Relaxed structures: N5S5Cl

In N5S5Cl, one N atom in 20 (site 1 of 3) was replaced by C, P or As. All runs used one cell of 44 atoms, in which the atoms and the lattice relaxed.

N5S5Cl (C2/c), relaxed in r2SCAN+D3(BJ):
{"group": "C2/c", "cell": {"a": 7.958, "b": 14.256, "c": 7.129, "beta": 98.47}, "sites": [["Cl", "4a", 0, 0, 0], ["N", "4e", 0, 0.3965, 0.25], ["N", "8f", 0.1502, 0.4497, 0.6931], ["N", "8f", 0.1719, 0.2722, 0.7307], ["S", "4e", 0, 0.2204, 0.75], ["S", "8f", 0.1742, 0.4409, 0.209], ["S", "8f", 0.2249, 0.1353, 0.2942]]}

N5S5Cl (C2/c), relaxed in rVV10:
{"group": "C2/c", "cell": {"a": 8.042, "b": 14.251, "c": 7.15, "beta": 98.82}, "sites": [["Cl", "4a", 0, 0, 0], ["N", "4e", 0, 0.3944, 0.75], ["N", "8f", 0.1475, 0.449, 0.1897], ["N", "8f", 0.1745, 0.2695, 0.2328], ["S", "4e", 0, 0.2181, 0.25], ["S", "8f", 0.1745, 0.44, 0.7096], ["S", "8f", 0.2236, 0.1358, 0.7919]]}

N5S5Cl (C2/c), relaxed in r2SCAN+D3(BJ)-ATM:
{"group": "C2/c", "cell": {"a": 7.965, "b": 14.3, "c": 7.172, "beta": 98.47}, "sites": [["Cl", "4a", 0, 0, 0], ["N", "4e", 0, 0.397, 0.25], ["N", "8f", 0.1502, 0.4497, 0.6936], ["N", "8f", 0.1717, 0.2727, 0.7304], ["S", "4e", 0, 0.2211, 0.75], ["S", "8f", 0.1742, 0.4412, 0.2098], ["S", "8f", 0.2252, 0.135, 0.2942]]}

C substituting for N (site 1 of 3) in N5S5Cl (C2/c), 1 in 20, spin-polarized, relaxed in r2SCAN+D3(BJ):
{"group": "C2", "cell": {"a": 7.972, "b": 14.209, "c": 14.368, "beta": 99.23}, "sites": [["C", "2b", 0, 0.3757, 0.5], ["Cl", "4c", 0.0012, 0.005, 0.1245], ["Cl", "4c", 0.0156, 0.0022, 0.375], ["N", "2a", 0, 0.4004, 0], ["N", "4c", 0.0045, 0.609, 0.2471], ["N", "4c", 0.1335, 0.5396, 0.4612], ["N", "4c", 0.1434, 0.4543, 0.7251], ["N", "4c", 0.149, 0.5546, 0.9711], ["N", "4c", 0.1569, 0.4551, 0.2209], ["N", "4c", 0.1643, 0.276, 0.7396], ["N", "4c", 0.1716, 0.7325, 0.9907], ["N", "4c", 0.1725, 0.7146, 0.4916], ["N", "4c", 0.1772, 0.2768, 0.2389], ["S", "2a", 0, 0.7845, 0], ["S", "2b", 0, 0.7659, 0.5], ["S", "4c", 0.007, 0.2245, 0.2501], ["S", "4c", 0.1659, 0.4225, 0.4665], ["S", "4c", 0.1676, 0.5639, 0.7317], ["S", "4c", 0.1734, 0.4449, 0.9796], ["S", "4c", 0.1781, 0.565, 0.2265], ["S", "4c", 0.22, 0.8694, 0.7745], ["S", "4c", 0.2257, 0.1397, 0.0217], ["S", "4c", 0.2293, 0.1183, 0.5148], ["S", "4c", 0.2331, 0.8689, 0.273]]}

C substituting for N (site 1 of 3) in N5S5Cl (C2/c), 1 in 20, spin-polarized, relaxed in rVV10:
{"group": "C2", "cell": {"a": 8.065, "b": 14.198, "c": 14.373, "beta": 99.04}, "sites": [["C", "2a", 0, 0.3762, 0], ["Cl", "4c", 0.0018, 0.0045, 0.6247], ["Cl", "4c", 0.0122, 0.0008, 0.8749], ["N", "2b", 0, 0.3974, 0.5], ["N", "4c", 0.0042, 0.6108, 0.7467], ["N", "4c", 0.132, 0.5425, 0.9602], ["N", "4c", 0.1412, 0.4531, 0.2234], ["N", "4c", 0.1473, 0.5547, 0.4705], ["N", "4c", 0.1539, 0.4538, 0.719], ["N", "4c", 0.166, 0.2725, 0.2385], ["N", "4c", 0.1742, 0.7347, 0.4921], ["N", "4c", 0.1759, 0.7195, 0.9949], ["N", "4c", 0.1807, 0.2738, 0.7423], ["S", "2a", 0, 0.7707, 0], ["S", "2b", 0, 0.7863, 0.5], ["S", "4c", 0.0085, 0.2217, 0.7534], ["S", "4c", 0.1659, 0.4226, 0.9663], ["S", "4c", 0.1686, 0.5643, 0.2325], ["S", "4c", 0.1741, 0.4432, 0.4802], ["S", "4c", 0.1784, 0.5654, 0.7266], ["S", "4c", 0.2184, 0.8685, 0.2721], ["S", "4c", 0.2239, 0.1397, 0.5199], ["S", "4c", 0.2284, 0.121, 0.0136], ["S", "4c", 0.2318, 0.8677, 0.7724]]}

C substituting for N (site 1 of 3) in N5S5Cl (C2/c), 1 in 20, spin-polarized, relaxed in r2SCAN+D3(BJ)-ATM:
{"group": "C2", "cell": {"a": 7.981, "b": 14.26, "c": 14.451, "beta": 99.13}, "sites": [["C", "2a", 0, 0.3764, 0], ["Cl", "4c", 0.0013, 0.0051, 0.6246], ["Cl", "4c", 0.0166, 0.0026, 0.875], ["N", "2b", 0, 0.401, 0.5], ["N", "4c", 0.0048, 0.6084, 0.7468], ["N", "4c", 0.1333, 0.5396, 0.9611], ["N", "4c", 0.1433, 0.4542, 0.2258], ["N", "4c", 0.1493, 0.5547, 0.4717], ["N", "4c", 0.1576, 0.4551, 0.7213], ["N", "4c", 0.1632, 0.2765, 0.2389], ["N", "4c", 0.1714, 0.732, 0.4909], ["N", "4c", 0.1724, 0.714, 0.9917], ["N", "4c", 0.1776, 0.2773, 0.7393], ["S", "2a", 0, 0.765, 0], ["S", "2b", 0, 0.7838, 0.5], ["S", "4c", 0.0079, 0.2252, 0.7508], ["S", "4c", 0.1656, 0.4228, 0.9665], ["S", "4c", 0.1674, 0.5634, 0.2324], ["S", "4c", 0.1735, 0.4453, 0.4802], ["S", "4c", 0.1785, 0.5645, 0.7266], ["S", "4c", 0.2198, 0.8696, 0.2743], ["S", "4c", 0.2258, 0.1395, 0.5213], ["S", "4c", 0.2297, 0.1179, 0.0148], ["S", "4c", 0.234, 0.869, 0.773]]}

P substituting for N (site 1 of 3) in N5S5Cl (C2/c), 1 in 20, relaxed in r2SCAN+D3(BJ):
{"group": "C2", "cell": {"a": 8.052, "b": 14.233, "c": 14.294, "beta": 98.42}, "sites": [["Cl", "4c", 0.0026, 0.0044, 0.8764], ["Cl", "4c", 0.0045, 0.0055, 0.3709], ["N", "2a", 0, 0.3996, 0], ["N", "4c", 0.0008, 0.6086, 0.7498], ["N", "4c", 0.1476, 0.539, 0.4679], ["N", "4c", 0.1494, 0.455, 0.2219], ["N", "4c", 0.1495, 0.5536, 0.9719], ["N", "4c", 0.1522, 0.4541, 0.7268], ["N", "4c", 0.1657, 0.2766, 0.236], ["N", "4c", 0.1703, 0.7313, 0.9909], ["N", "4c", 0.1718, 0.7153, 0.4936], ["N", "4c", 0.1767, 0.2771, 0.7499], ["P", "2b", 0, 0.3502, 0.5], ["S", "2a", 0, 0.7831, 0], ["S", "2b", 0, 0.7676, 0.5], ["S", "4c", 0.0061, 0.2251, 0.7582], ["S", "4c", 0.172, 0.5644, 0.2305], ["S", "4c", 0.1731, 0.444, 0.981], ["S", "4c", 0.1738, 0.564, 0.7311], ["S", "4c", 0.2031, 0.4304, 0.4784], ["S", "4c", 0.2223, 0.8699, 0.2641], ["S", "4c", 0.2251, 0.1237, 0.5185], ["S", "4c", 0.2268, 0.1387, 0.0204], ["S", "4c", 0.2295, 0.869, 0.7729]]}

P substituting for N (site 1 of 3) in N5S5Cl (C2/c), 1 in 20, relaxed in rVV10:
{"group": "C2", "cell": {"a": 8.141, "b": 14.228, "c": 14.325, "beta": 98.64}, "sites": [["Cl", "4c", 0.0021, 0.0057, 0.3702], ["Cl", "4c", 0.003, 0.0045, 0.8765], ["N", "2a", 0, 0.3973, 0], ["N", "4c", 0.0021, 0.6109, 0.7494], ["N", "4c", 0.1451, 0.4544, 0.2199], ["N", "4c", 0.1454, 0.5392, 0.4674], ["N", "4c", 0.1468, 0.5541, 0.97], ["N", "4c", 0.1508, 0.4535, 0.7244], ["N", "4c", 0.1671, 0.2741, 0.237], ["N", "4c", 0.1727, 0.7339, 0.9916], ["N", "4c", 0.1737, 0.718, 0.4936], ["N", "4c", 0.1805, 0.2747, 0.7511], ["P", "2b", 0, 0.3471, 0.5], ["S", "2a", 0, 0.7853, 0], ["S", "2b", 0, 0.77, 0.5], ["S", "4c", 0.0074, 0.223, 0.7584], ["S", "4c", 0.1709, 0.5655, 0.231], ["S", "4c", 0.1733, 0.443, 0.9811], ["S", "4c", 0.1753, 0.565, 0.7307], ["S", "4c", 0.2037, 0.4293, 0.4787], ["S", "4c", 0.2199, 0.8695, 0.2631], ["S", "4c", 0.2244, 0.1242, 0.5184], ["S", "4c", 0.2258, 0.1391, 0.0197], ["S", "4c", 0.2295, 0.8687, 0.7716]]}

P substituting for N (site 1 of 3) in N5S5Cl (C2/c), 1 in 20, relaxed in r2SCAN+D3(BJ)-ATM:
{"group": "C2", "cell": {"a": 8.061, "b": 14.281, "c": 14.377, "beta": 98.32}, "sites": [["Cl", "4c", 0.0022, 0.0045, 0.8764], ["Cl", "4c", 0.005, 0.0056, 0.3709], ["N", "2a", 0, 0.4004, 0], ["N", "4c", 0.0004, 0.6079, 0.7501], ["N", "4c", 0.1478, 0.539, 0.4682], ["N", "4c", 0.1498, 0.5538, 0.9726], ["N", "4c", 0.1503, 0.4548, 0.2224], ["N", "4c", 0.1519, 0.454, 0.7274], ["N", "4c", 0.1663, 0.2771, 0.2365], ["N", "4c", 0.1701, 0.731, 0.991], ["N", "4c", 0.1717, 0.7148, 0.4935], ["N", "4c", 0.1757, 0.2775, 0.7494], ["P", "2b", 0, 0.3508, 0.5], ["S", "2a", 0, 0.7826, 0], ["S", "2b", 0, 0.7668, 0.5], ["S", "4c", 0.0052, 0.2257, 0.7576], ["S", "4c", 0.1725, 0.5639, 0.2307], ["S", "4c", 0.1732, 0.4447, 0.9815], ["S", "4c", 0.1734, 0.5635, 0.7318], ["S", "4c", 0.2031, 0.4308, 0.4787], ["S", "4c", 0.2232, 0.8699, 0.264], ["S", "4c", 0.2253, 0.1234, 0.5183], ["S", "4c", 0.227, 0.1387, 0.0202], ["S", "4c", 0.229, 0.8691, 0.7724]]}

As substituting for N (site 1 of 3) in N5S5Cl (C2/c), 1 in 20, relaxed in r2SCAN+D3(BJ):
{"group": "C2", "cell": {"a": 8.082, "b": 14.252, "c": 14.309, "beta": 98.41}, "sites": [["As", "2b", 0, 0.3413, 0.5], ["Cl", "4c", 0.0018, 0.0076, 0.3688], ["Cl", "4c", 0.0041, 0.0044, 0.8771], ["N", "2a", 0, 0.3988, 0], ["N", "4c", 0.0027, 0.6094, 0.7493], ["N", "4c", 0.1466, 0.4561, 0.2216], ["N", "4c", 0.1491, 0.5526, 0.9716], ["N", "4c", 0.1504, 0.5375, 0.4702], ["N", "4c", 0.1545, 0.4552, 0.727], ["N", "4c", 0.1618, 0.2778, 0.2339], ["N", "4c", 0.1698, 0.73, 0.9909], ["N", "4c", 0.1713, 0.7144, 0.4936], ["N", "4c", 0.1799, 0.2787, 0.7526], ["S", "2a", 0, 0.7818, 0], ["S", "2b", 0, 0.7664, 0.5], ["S", "4c", 0.0102, 0.2267, 0.7616], ["S", "4c", 0.1696, 0.5653, 0.2313], ["S", "4c", 0.1726, 0.4431, 0.9811], ["S", "4c", 0.1754, 0.5649, 0.7308], ["S", "4c", 0.2119, 0.4301, 0.4781], ["S", "4c", 0.22, 0.8712, 0.2626], ["S", "4c", 0.2246, 0.1231, 0.518], ["S", "4c", 0.2276, 0.1376, 0.0203], ["S", "4c", 0.2329, 0.8701, 0.7734]]}

As substituting for N (site 1 of 3) in N5S5Cl (C2/c), 1 in 20, relaxed in rVV10:
{"group": "C2", "cell": {"a": 8.174, "b": 14.251, "c": 14.323, "beta": 98.54}, "sites": [["As", "2b", 0, 0.3369, 0.5], ["Cl", "4c", 0.0005, 0.0076, 0.6321], ["Cl", "4c", 0.0041, 0.005, 0.8771], ["N", "2a", 0, 0.3975, 0], ["N", "4c", 0.0036, 0.6114, 0.7488], ["N", "4c", 0.1431, 0.4554, 0.2198], ["N", "4c", 0.1467, 0.554, 0.9701], ["N", "4c", 0.1489, 0.5371, 0.4706], ["N", "4c", 0.1529, 0.4542, 0.725], ["N", "4c", 0.1642, 0.2752, 0.236], ["N", "4c", 0.1721, 0.7335, 0.9916], ["N", "4c", 0.1733, 0.7166, 0.4939], ["N", "4c", 0.1828, 0.276, 0.7533], ["S", "2a", 0, 0.7849, 0], ["S", "2b", 0, 0.7682, 0.5], ["S", "4c", 0.01, 0.2244, 0.7603], ["S", "4c", 0.169, 0.5662, 0.2319], ["S", "4c", 0.1731, 0.4431, 0.9816], ["S", "4c", 0.1767, 0.5657, 0.7307], ["S", "4c", 0.2138, 0.4286, 0.4787], ["S", "4c", 0.218, 0.8706, 0.2613], ["S", "4c", 0.2236, 0.1232, 0.5176], ["S", "4c", 0.2265, 0.1389, 0.0194], ["S", "4c", 0.2322, 0.8697, 0.7714]]}

As substituting for N (site 1 of 3) in N5S5Cl (C2/c), 1 in 20, relaxed in r2SCAN+D3(BJ)-ATM:
{"group": "C2", "cell": {"a": 8.092, "b": 14.304, "c": 14.387, "beta": 98.22}, "sites": [["As", "2b", 0, 0.3417, 0.5], ["Cl", "4c", 0.0022, 0.0074, 0.3689], ["Cl", "4c", 0.0039, 0.0048, 0.8769], ["N", "2a", 0, 0.4001, 0], ["N", "4c", 0.0023, 0.6086, 0.7494], ["N", "4c", 0.1476, 0.4559, 0.2222], ["N", "4c", 0.1496, 0.5532, 0.9725], ["N", "4c", 0.1509, 0.5372, 0.4708], ["N", "4c", 0.1545, 0.455, 0.7281], ["N", "4c", 0.1624, 0.2783, 0.2345], ["N", "4c", 0.1696, 0.7301, 0.9911], ["N", "4c", 0.1711, 0.7135, 0.4934], ["N", "4c", 0.1789, 0.279, 0.7523], ["S", "2a", 0, 0.7817, 0], ["S", "2b", 0, 0.7653, 0.5], ["S", "4c", 0.0091, 0.2272, 0.7608], ["S", "4c", 0.1701, 0.5647, 0.2317], ["S", "4c", 0.1728, 0.4442, 0.9817], ["S", "4c", 0.1752, 0.5643, 0.7317], ["S", "4c", 0.2124, 0.4302, 0.4789], ["S", "4c", 0.2206, 0.8712, 0.2621], ["S", "4c", 0.2247, 0.1226, 0.5179], ["S", "4c", 0.2276, 0.138, 0.0198], ["S", "4c", 0.2324, 0.8702, 0.7729]]}
